Relaxed structures: Hf3C2Sb

One point defect at a time was put into Hf3C2Sb: C interstitial; Hf interstitial. The perfect cell has 36 atoms. Its lattice was held, and the atoms relaxed.

A neutral C interstitial in Hf3C2Sb (P63/mmc), 36-atom cell, relaxed in r2SCAN:
{"group": "P-62m", "cell": {"a": 5.83, "c": 19.154}, "sites": [["C", "1b", 0, 0, 0.5], ["C", "2e", 0, 0, 0.1777], ["C", "4h", "1/3", "2/3", 0.1774], ["C", "6i", 0, 0.667, 0.3199], ["Hf", "2e", 0, 0, 0.3817], ["Hf", "4h", "1/3", "2/3", 0.3782], ["Hf", "6i", 0, 0.333, 0.2491], ["Hf", "6i", 0, 0.6667, 0.1184], ["Sb", "3f", 0, 0.3338, 0], ["Sb", "3g", 0, 0.3666, 0.5]]}

A neutral C interstitial in Hf3C2Sb (P63/mmc), 36-atom cell, relaxed in PBEsol:
{"group": "P-62m", "cell": {"a": 5.775, "c": 19.087}, "sites": [["C", "1b", 0, 0, 0.5], ["C", "2e", 0, 0, 0.1783], ["C", "4h", "1/3", "2/3", 0.178], ["C", "6i", 0, 0.667, 0.3195], ["Hf", "2e", 0, 0, 0.3817], ["Hf", "4h", "1/3", "2/3", 0.378], ["Hf", "6i", 0, 0.3329, 0.2491], ["Hf", "6i", 0, 0.6668, 0.1186], ["Sb", "3f", 0, 0.3339, 0], ["Sb", "3g", 0, 0.3687, 0.5]]}

A neutral Hf interstitial in Hf3C2Sb (P63/mmc), 36-atom cell, relaxed in r2SCAN:
{"group": "C2", "cell": {"a": 10.097, "b": 5.83, "c": 19.154, "beta": 90.0}, "sites": [["C", "4c", 0.021, 0.3133, 0.8303], ["C", "4c", 0.0374, 0.9815, 0.6922], ["C", "4c", 0.1363, 0.4759, 0.3087], ["C", "4c", 0.1451, 0.8138, 0.1695], ["C", "4c", 0.1881, 0.8136, 0.8304], ["C", "4c", 0.1998, 0.4826, 0.6926], ["Hf", "2b", 0, 0.5857, 0.5], ["Hf", "4c", 0.0182, 0.9808, 0.8877], ["Hf", "4c", 0.0288, 0.646, 0.7618], ["Hf", "4c", 0.0355, 0.318, 0.6345], ["Hf", "4c", 0.123, 0.809, 0.3616], ["Hf", "4c", 0.1406, 0.1481, 0.2391], ["Hf", "4c", 0.1489, 0.4805, 0.1122], ["Hf", "4c", 0.185, 0.4795, 0.8879], ["Hf", "4c", 0.1943, 0.1468, 0.7607], ["Hf", "4c", 0.1992, 0.8095, 0.6295], ["Sb", "2a", 0, 0.6513, 0], ["Sb", "2b", 0, 0.0685, 0.5], ["Sb", "4c", 0.1668, 0.1514, 0], ["Sb", "4c", 0.2377, 0.3304, 0.5197]]}

A neutral Hf interstitial in Hf3C2Sb (P63/mmc), 36-atom cell, relaxed in PBEsol:
{"group": "C2", "cell": {"a": 10.002, "b": 5.775, "c": 19.087, "beta": 90.0}, "sites": [["C", "4c", 0.0225, 0.3141, 0.8289], ["C", "4c", 0.0385, 0.9823, 0.6918], ["C", "4c", 0.135, 0.4772, 0.3093], ["C", "4c", 0.1437, 0.8147, 0.1709], ["C", "4c", 0.1896, 0.8146, 0.8289], ["C", "4c", 0.201, 0.4832, 0.6917], ["Hf", "2b", 0, 0.5784, 0.5], ["Hf", "4c", 0.0197, 0.9814, 0.8868], ["Hf", "4c", 0.0299, 0.6468, 0.7609], ["Hf", "4c", 0.0364, 0.3169, 0.6338], ["Hf", "4c", 0.1223, 0.8112, 0.3624], ["Hf", "4c", 0.1393, 0.149, 0.2397], ["Hf", "4c", 0.1474, 0.4814, 0.1132], ["Hf", "4c", 0.1863, 0.4807, 0.8869], ["Hf", "4c", 0.1957, 0.1478, 0.7601], ["Hf", "4c", 0.2009, 0.8117, 0.629], ["Sb", "2a", 0, 0.6532, 0], ["Sb", "2b", 0, 0.0595, 0.5], ["Sb", "4c", 0.1668, 0.1533, 0], ["Sb", "4c", 0.2373, 0.3214, 0.5195]]}
